Relaxed structures: Ga2O3

In Ga2O3, one Ga atom in 16 was replaced by Nb or W. All runs used one cell of 40 atoms, in which the atoms and the lattice relaxed.

Nb substituting for Ga in Ga2O3 (R-3c), 1 in 16, spin-polarized, relaxed in r2SCAN:
{"group": "R3", "cell": {"a": 10.04, "c": 13.547}, "sites": [["Ga", "3a", 0, 0, 0.146], ["Ga", "3a", 0, 0, 0.3555], ["Ga", "3a", 0, 0, 0.8611], ["Ga", "9b", 0.0007, 0.4983, 0.1441], ["Ga", "9b", 0.0041, 0.5033, 0.8541], ["Ga", "9b", 0.1666, 0.3347, 0.9777], ["Ga", "9b", 0.1679, 0.8296, 0.6884], ["Nb", "3a", 0, 0, 0.645], ["O", "9b", 0.0009, 0.6525, 0.252], ["O", "9b", 0.0019, 0.348, 0.7473], ["O", "9b", 0.0021, 0.8445, 0.7537], ["O", "9b", 0.0154, 0.1932, 0.5779], ["O", "9b", 0.0164, 0.8352, 0.0843], ["O", "9b", 0.1511, 0.001, 0.2499], ["O", "9b", 0.1673, 0.682, 0.0837], ["O", "9b", 0.1677, 0.4879, 0.5844]]}

Nb substituting for Ga in Ga2O3 (R-3c), 1 in 16, spin-polarized, relaxed in PBEsol:
{"group": "R3", "cell": {"a": 10.083, "c": 13.571}, "sites": [["Ga", "3a", 0, 0, 0.1462], ["Ga", "3a", 0, 0, 0.3562], ["Ga", "3a", 0, 0, 0.8631], ["Ga", "9b", 0.0003, 0.4989, 0.1438], ["Ga", "9b", 0.0037, 0.5034, 0.854], ["Ga", "9b", 0.1675, 0.3356, 0.9773], ["Ga", "9b", 0.1687, 0.8292, 0.6895], ["Nb", "3a", 0, 0, 0.6464], ["O", "9b", 0.0004, 0.6508, 0.2511], ["O", "9b", 0.0009, 0.3479, 0.748], ["O", "9b", 0.0029, 0.8471, 0.7525], ["O", "9b", 0.0141, 0.1868, 0.579], ["O", "9b", 0.0172, 0.8357, 0.0838], ["O", "9b", 0.1507, 0.0003, 0.2498], ["O", "9b", 0.1665, 0.4856, 0.584], ["O", "9b", 0.1665, 0.682, 0.0833]]}

W substituting for Ga in Ga2O3 (R-3c), 1 in 16, spin-polarized, relaxed in r2SCAN:
{"group": "R3", "cell": {"a": 10.039, "c": 13.503}, "sites": [["Ga", "3a", 0, 0, 0.1461], ["Ga", "3a", 0, 0, 0.3566], ["Ga", "3a", 0, 0, 0.8601], ["Ga", "9b", 0.0018, 0.4993, 0.1441], ["Ga", "9b", 0.003, 0.5023, 0.8545], ["Ga", "9b", 0.1669, 0.3348, 0.9775], ["Ga", "9b", 0.1688, 0.8297, 0.6881], ["O", "9b", 0.0002, 0.6522, 0.2509], ["O", "9b", 0.0016, 0.3483, 0.748], ["O", "9b", 0.0019, 0.8435, 0.7522], ["O", "9b", 0.0159, 0.1919, 0.5798], ["O", "9b", 0.0165, 0.8355, 0.0838], ["O", "9b", 0.151, 0.0005, 0.2501], ["O", "9b", 0.1674, 0.6825, 0.0836], ["O", "9b", 0.1674, 0.4876, 0.5835], ["W", "3a", 0, 0, 0.6484]]}

W substituting for Ga in Ga2O3 (R-3c), 1 in 16, spin-polarized, relaxed in PBEsol:
{"group": "R3", "cell": {"a": 10.074, "c": 13.496}, "sites": [["Ga", "3a", 0, 0, 0.1459], ["Ga", "3a", 0, 0, 0.3572], ["Ga", "3a", 0, 0, 0.8604], ["Ga", "9b", 0.0017, 0.4996, 0.1438], ["Ga", "9b", 0.0026, 0.5021, 0.855], ["Ga", "9b", 0.1671, 0.335, 0.9772], ["Ga", "9b", 0.1691, 0.8297, 0.6886], ["O", "9b", 0.0012, 0.3487, 0.7484], ["O", "9b", 0.0019, 0.8448, 0.7513], ["O", "9b", 0.0151, 0.6816, 0.5838], ["O", "9b", 0.0159, 0.1897, 0.5809], ["O", "9b", 0.0172, 0.8358, 0.0835], ["O", "9b", 0.1506, 0.0003, 0.2502], ["O", "9b", 0.167, 0.4867, 0.583], ["O", "9b", 0.1673, 0.683, 0.0837], ["W", "3a", 0, 0, 0.6485]]}
